Ba2Cu3Ga (Pmm2)

This crystal was built from Sr2Au3Ga (Pmm2) by replacing Sr by Ba, then replacing Au by Cu.

Structure relaxed by r2SCAN in a DFT program. Relaxed separately: the hybrid HSE06, PBEsol and the machine-learned potential MACE-MPA-0.

Computing times, on virtual CPUs of a shared AMD EPYC server
Method | k-points | One run
r2SCAN | 8×8×5 | 2 min on 1 CPU
PBEsol | 8×8×5 | 68 s on 1 CPU
r2SCAN+SOC | 8×8×5 | 2.7 min on 2 CPUs
HSE06 | 7×7×4 | 1.8 min on 4 CPUs
MACE-MPA-0 | n/a | under 1 s on 1 CPU
One run is the wall time to compute the 6-atom cell from scratch, at fixed geometry with those k-points, plus any analysis of its bands, orbitals and charges, which differs between methods.

HSE06 tends to make a metal's bands too wide and its moments too large, so a GGA is often nearer to measurement. The density of states is a broadened average over interpolated bands, and can be 20% or more from the value at the Fermi level itself.

data_Ba2Cu3Ga
_symmetry_space_group_name_H-M 'Pmm2'
_symmetry_Int_Tables_number 25
_cell_length_a 4.47
_cell_length_b 4.519
_cell_length_c 7.559
_cell_angle_alpha 90
_cell_angle_beta 90
_cell_angle_gamma 90
loop_
_atom_site_label
_atom_site_fract_x
_atom_site_fract_y
_atom_site_fract_z
Ga1 0.5 0.5 0.1871
Ba1 0 0 0.002
Ba2 0.5 0 0.5203
Cu1 0 0.5 0.6753
Cu2 0 0.5 0.3405
Cu3 0.5 0.5 0.8491

At 0 K, r2SCAN finds no imaginary vibration at the zone centre.

Property | r2SCAN | HSE06 | PBEsol | MACE-MPA-0
Formation energy (eV/atom) | −0.094 | −0.112 | −0.071 | −0.113
Volume per atom (Å³) | 25.45 | 26.48 | 24.17 | 26.20
Bulk modulus (GPa) | n/a | 34 | 44 | 33
Density of states at E_F (states/eV per atom) | 0.64 | 0.54 | 0.61 | n/a
Shear modulus (GPa) | n/a | 14 | 15 | 15
Debye temperature from elasticity (K) | n/a | 175 | 183 | 184
Highest phonon at Γ (cm⁻¹) | 175 | 167 | 184 | 154

It has no band gap in r2SCAN. It has none in HSE06 either.